Relaxed structures: Zn2GeSiN4

A uniaxial stress strained Zn2GeSiN4 along [001]. Positive strain is tensile. The atoms and the rest of the lattice relaxed, so that the only stress is the imposed one.

Zn2GeSiN4 (I-42m), relaxed in optB86b-vdW (VASP):
{"group": "I-42m", "cell": {"a": 4.333, "c": 9.27}, "sites": [["Ge", "2a", 0, 0, 0], ["N", "8i", 0.238, 0.238, 0.6085], ["Si", "2b", 0, 0, 0.5], ["Zn", "4d", 0, 0.5, 0.25]]}

Zn2GeSiN4 (I-42m), relaxed in AM05 (SIESTA):
{"group": "I-42m", "cell": {"a": 4.318, "c": 9.237}, "sites": [["Ge", "2a", 0, 0, 0], ["N", "8i", 0.2379, 0.2379, 0.6097], ["Si", "2b", 0, 0, 0.5], ["Zn", "4d", 0, 0.5, 0.25]]}

Zn2GeSiN4 (I-42m), -1% uniaxial strain along [001], relaxed in r2SCAN (VASP):
{"group": "I-42m", "cell": {"a": 4.326, "c": 9.148}, "sites": [["Ge", "2a", 0, 0, 0], ["N", "8i", 0.238, 0.238, 0.6082], ["Si", "2b", 0, 0, 0.5], ["Zn", "4d", 0, 0.5, 0.25]]}

Zn2GeSiN4 (I-42m), -1% uniaxial strain along [001], relaxed in PBEsol (Quantum ESPRESSO):
{"group": "I-42m", "cell": {"a": 4.328, "c": 9.102}, "sites": [["Ge", "2a", 0, 0, 0], ["N", "8i", 0.2385, 0.2385, 0.6091], ["Si", "2b", 0, 0, 0.5], ["Zn", "4d", 0, 0.5, 0.25]]}

Zn2GeSiN4 (I-42m), -1% uniaxial strain along [001], relaxed in optB86b-vdW (VASP):
{"group": "I-42m", "cell": {"a": 4.347, "c": 9.177}, "sites": [["Ge", "2a", 0, 0, 0], ["N", "8i", 0.2381, 0.2381, 0.6086], ["Si", "2b", 0, 0, 0.5], ["Zn", "4d", 0, 0.5, 0.25]]}

Zn2GeSiN4 (I-42m), -1% uniaxial strain along [001], relaxed in AM05 (SIESTA):
{"group": "I-42m", "cell": {"a": 4.333, "c": 9.145}, "sites": [["Ge", "2a", 0, 0, 0], ["N", "8i", 0.2379, 0.2379, 0.6098], ["Si", "2b", 0, 0, 0.5], ["Zn", "4d", 0, 0.5, 0.25]]}

Zn2GeSiN4 (I-42m), -2% uniaxial strain along [001], relaxed in r2SCAN (VASP):
{"group": "I-42m", "cell": {"a": 4.341, "c": 9.056}, "sites": [["Ge", "2a", 0, 0, 0], ["N", "8i", 0.2381, 0.2381, 0.6083], ["Si", "2b", 0, 0, 0.5], ["Zn", "4d", 0, 0.5, 0.25]]}

Zn2GeSiN4 (I-42m), -2% uniaxial strain along [001], relaxed in PBEsol (Quantum ESPRESSO):
{"group": "I-42m", "cell": {"a": 4.343, "c": 9.01}, "sites": [["Ge", "2a", 0, 0, 0], ["N", "8i", 0.2385, 0.2385, 0.6091], ["Si", "2b", 0, 0, 0.5], ["Zn", "4d", 0, 0.5, 0.25]]}

Zn2GeSiN4 (I-42m), -2% uniaxial strain along [001], relaxed in optB86b-vdW (VASP):
{"group": "I-42m", "cell": {"a": 4.362, "c": 9.085}, "sites": [["Ge", "2a", 0, 0, 0], ["N", "8i", 0.2381, 0.2381, 0.6087], ["Si", "2b", 0, 0, 0.5], ["Zn", "4d", 0, 0.5, 0.25]]}

Zn2GeSiN4 (I-42m), -2% uniaxial strain along [001], relaxed in AM05 (SIESTA):
{"group": "I-42m", "cell": {"a": 4.348, "c": 9.052}, "sites": [["Ge", "2a", 0, 0, 0], ["N", "8i", 0.238, 0.238, 0.6099], ["Si", "2b", 0, 0, 0.5], ["Zn", "4d", 0, 0.5, 0.25]]}

Zn2GeSiN4 (I-42m), -3% uniaxial strain along [001], relaxed in r2SCAN (VASP):
{"group": "I-42m", "cell": {"a": 4.356, "c": 8.963}, "sites": [["Ge", "2a", 0, 0, 0], ["N", "8i", 0.2381, 0.2381, 0.6083], ["Si", "2b", 0, 0, 0.5], ["Zn", "4d", 0, 0.5, 0.25]]}

Zn2GeSiN4 (I-42m), -3% uniaxial strain along [001], relaxed in PBEsol (Quantum ESPRESSO):
{"group": "I-42m", "cell": {"a": 4.358, "c": 8.919}, "sites": [["Ge", "2a", 0, 0, 0], ["N", "8i", 0.2386, 0.2386, 0.6092], ["Si", "2b", 0, 0, 0.5], ["Zn", "4d", 0, 0.5, 0.25]]}

Zn2GeSiN4 (I-42m), -3% uniaxial strain along [001], relaxed in optB86b-vdW (VASP):
{"group": "I-42m", "cell": {"a": 4.377, "c": 8.992}, "sites": [["Ge", "2a", 0, 0, 0], ["N", "8i", 0.2382, 0.2382, 0.6087], ["Si", "2b", 0, 0, 0.5], ["Zn", "4d", 0, 0.5, 0.25]]}

Zn2GeSiN4 (I-42m), -3% uniaxial strain along [001], relaxed in AM05 (SIESTA):
{"group": "I-42m", "cell": {"a": 4.365, "c": 8.96}, "sites": [["Ge", "2a", 0, 0, 0], ["N", "8i", 0.238, 0.238, 0.61], ["Si", "2b", 0, 0, 0.5], ["Zn", "4d", 0, 0.5, 0.25]]}

Zn2GeSiN4 (I-42m), -3% uniaxial strain along [001], other dimensions held, relaxed in r2SCAN (VASP):
{"group": "I-42m", "cell": {"a": 4.312, "c": 8.963}, "sites": [["Ge", "2a", 0, 0, 0], ["N", "8i", 0.2382, 0.2382, 0.6086], ["Si", "2b", 0, 0, 0.5], ["Zn", "4d", 0, 0.5, 0.25]]}

Zn2GeSiN4 (I-42m), -3% uniaxial strain along [001], other dimensions held, relaxed in PBEsol (Quantum ESPRESSO):
{"group": "I-42m", "cell": {"a": 4.313, "c": 8.919}, "sites": [["Ge", "2a", 0, 0, 0], ["N", "8i", 0.2387, 0.2387, 0.6094], ["Si", "2b", 0, 0, 0.5], ["Zn", "4d", 0, 0.5, 0.25]]}

Zn2GeSiN4 (I-42m), -3% uniaxial strain along [001], other dimensions held, relaxed in optB86b-vdW (VASP):
{"group": "I-42m", "cell": {"a": 4.333, "c": 8.992}, "sites": [["Ge", "2a", 0, 0, 0], ["N", "8i", 0.2383, 0.2383, 0.6089], ["Si", "2b", 0, 0, 0.5], ["Zn", "4d", 0, 0.5, 0.25]]}

Zn2GeSiN4 (I-42m), -3% uniaxial strain along [001], other dimensions held, relaxed in AM05 (SIESTA):
{"group": "I-42m", "cell": {"a": 4.319, "c": 8.96}, "sites": [["Ge", "2a", 0, 0, 0], ["N", "8i", 0.2381, 0.2381, 0.6102], ["Si", "2b", 0, 0, 0.5], ["Zn", "4d", 0, 0.5, 0.25]]}
